Relaxed structures: Zr3TiN4

Biaxial strain was applied to Zr3TiN4 in the (0001) plane. Positive strain is tensile. Indices refer to the conventional cell of the ordered crystal (R-3m). On the cubic axes of the simpler crystal in which Ti and Zr aren't told apart, (0001) is of the type {111}. The atoms and the rest of the lattice relaxed, so that the only stress is the imposed one.

Zr3TiN4 (R-3m), relaxed in PBEsol (Quantum ESPRESSO):
{"group": "R-3m", "cell": {"a": 3.165, "c": 30.949}, "sites": [["N", "6c", 0, 0, 0.1291], ["N", "6c", 0, 0, 0.3766], ["Ti", "3b", 0, 0, 0.5], ["Zr", "3a", 0, 0, 0], ["Zr", "6c", 0, 0, 0.2471]]}

Zr3TiN4 (R-3m), relaxed in LAK (VASP):
{"group": "R-3m", "cell": {"a": 3.218, "c": 31.443}, "sites": [["N", "6c", 0, 0, 0.1288], ["N", "6c", 0, 0, 0.3766], ["Ti", "3b", 0, 0, 0.5], ["Zr", "3a", 0, 0, 0], ["Zr", "6c", 0, 0, 0.2471]]}

Zr3TiN4 (R-3m), -1% biaxial strain in the (0001) plane, relaxed in PBEsol (Quantum ESPRESSO):
{"group": "R-3m", "cell": {"a": 3.133, "c": 31.21}, "sites": [["N", "6c", 0, 0, 0.1292], ["N", "6c", 0, 0, 0.3766], ["Ti", "3b", 0, 0, 0.5], ["Zr", "3a", 0, 0, 0], ["Zr", "6c", 0, 0, 0.2471]]}

Zr3TiN4 (R-3m), -2% biaxial strain in the (0001) plane, relaxed in PBEsol (Quantum ESPRESSO):
{"group": "R-3m", "cell": {"a": 3.102, "c": 31.468}, "sites": [["N", "6c", 0, 0, 0.1294], ["N", "6c", 0, 0, 0.3766], ["Ti", "3b", 0, 0, 0.5], ["Zr", "3a", 0, 0, 0], ["Zr", "6c", 0, 0, 0.2472]]}

Zr3TiN4 (R-3m), -3% biaxial strain in the (0001) plane, relaxed in PBEsol (Quantum ESPRESSO):
{"group": "R-3m", "cell": {"a": 3.07, "c": 31.727}, "sites": [["N", "6c", 0, 0, 0.1296], ["N", "6c", 0, 0, 0.3765], ["Ti", "3b", 0, 0, 0.5], ["Zr", "3a", 0, 0, 0], ["Zr", "6c", 0, 0, 0.2472]]}

Zr3TiN4 (R-3m), -3% biaxial strain in the (0001) plane, relaxed in LAK (VASP):
{"group": "R-3m", "cell": {"a": 3.122, "c": 32.219}, "sites": [["N", "6c", 0, 0, 0.1294], ["N", "6c", 0, 0, 0.3765], ["Ti", "3b", 0, 0, 0.5], ["Zr", "3a", 0, 0, 0], ["Zr", "6c", 0, 0, 0.2473]]}

Zr3TiN4 (R-3m), -3% biaxial strain in the (0001) plane, other dimensions held, relaxed in PBEsol (Quantum ESPRESSO):
{"group": "R-3m", "cell": {"a": 3.07, "c": 30.949}, "sites": [["N", "6c", 0, 0, 0.1296], ["N", "6c", 0, 0, 0.3766], ["Ti", "3b", 0, 0, 0.5], ["Zr", "3a", 0, 0, 0], ["Zr", "6c", 0, 0, 0.2471]]}
